Relaxed structures: Sc2IrPt

Films of Sc2IrPt with (110) faces were cut to different thicknesses. Each has the bulk's composition, and bare surfaces. The in-plane lattice was held at the bulk's, and all atoms relaxed.

Sc2IrPt (P4/mmm), relaxed in PBEsol:
{"group": "P4/mmm", "cell": {"a": 3.211, "c": 6.502}, "sites": [["Ir", "1c", 0.5, 0.5, 0], ["Pt", "1d", 0.5, 0.5, 0.5], ["Sc", "2g", 0, 0, 0.2475]]}

The (110) surface of Sc2IrPt (P4/mmm), 4.5 Å film, relaxed in r2SCAN:
8
Lattice="6.5498 0 0 0 4.5741 0 0 0 15.2706" pbc="T T F"
Sc 1.569 2.287 6.465
Sc 4.981 2.287 6.465
Ir 0 0 6.685
Pt 3.275 0 6.694
Ir 0 2.287 8.586
Pt 3.275 2.287 8.577
Sc 1.569 0 8.805
Sc 4.981 0 8.805

The (110) surface of Sc2IrPt (P4/mmm), 4.5 Å film, relaxed in PBEsol:
8
Lattice="6.5018 0 0 0 4.5413 0 0 0 15.2706" pbc="T T F"
Sc 1.56 2.271 6.462
Sc 4.942 2.271 6.462
Ir 0 0 6.7
Pt 3.251 0 6.71
Ir 0 2.271 8.571
Pt 3.251 2.271 8.561
Sc 1.56 0 8.809
Sc 4.942 0 8.809

The (110) surface of Sc2IrPt (P4/mmm), 6.8 Å film, relaxed in r2SCAN:
12
Lattice="6.5498 0 0 0 4.5741 0 0 0 17.5413" pbc="T T F"
Sc 1.576 2.287 6.456
Sc 4.974 2.287 6.456
Pt 3.275 0 6.637
Ir 0 0 6.651
Sc 1.59 0 8.771
Sc 4.96 0 8.771
Ir 0 2.287 8.771
Pt 3.275 2.287 8.771
Ir 0 0 10.89
Pt 3.275 0 10.905
Sc 1.576 2.287 11.085
Sc 4.974 2.287 11.085

The (110) surface of Sc2IrPt (P4/mmm), 6.8 Å film, relaxed in PBEsol:
12
Lattice="6.5018 0 0 0 4.5413 0 0 0 17.5413" pbc="T T F"
Sc 1.568 2.271 6.469
Sc 4.934 2.271 6.469
Ir 0 0 6.667
Pt 3.251 0 6.655
Sc 1.58 0 8.771
Sc 4.922 0 8.771
Ir 0 2.271 8.771
Pt 3.251 2.271 8.771
Ir 0 0 10.875
Pt 3.251 0 10.886
Sc 1.568 2.271 11.072
Sc 4.934 2.271 11.072

The (110) surface of Sc2IrPt (P4/mmm), 9.1 Å film, relaxed in r2SCAN:
16
Lattice="6.5498 0 0 0 4.5741 0 0 0 19.8119" pbc="T T F"
Sc 1.569 2.287 6.431
Sc 4.981 2.287 6.431
Pt 3.275 0 6.641
Ir 0 0 6.677
Ir 0 2.287 8.747
Pt 3.275 2.287 8.698
Sc 1.599 0 8.772
Sc 4.951 0 8.772
Sc 1.599 2.287 11.04
Sc 4.951 2.287 11.04
Ir 0 0 11.065
Pt 3.275 0 11.113
Ir 0 2.287 13.135
Pt 3.275 2.287 13.171
Sc 1.569 0 13.381
Sc 4.981 0 13.381

The (110) surface of Sc2IrPt (P4/mmm), 9.1 Å film, relaxed in PBEsol:
16
Lattice="6.5018 0 0 0 4.5413 0 0 0 19.8119" pbc="T T F"
Sc 1.563 2.271 6.452
Sc 4.939 2.271 6.452
Ir 0 0 6.701
Pt 3.251 0 6.67
Ir 0 2.271 8.75
Pt 3.251 2.271 8.705
Sc 1.589 0 8.784
Sc 4.913 0 8.784
Sc 1.589 2.271 11.028
Sc 4.913 2.271 11.028
Ir 0 0 11.062
Pt 3.251 0 11.107
Ir 0 2.271 13.111
Pt 3.251 2.271 13.142
Sc 1.563 0 13.36
Sc 4.939 0 13.36
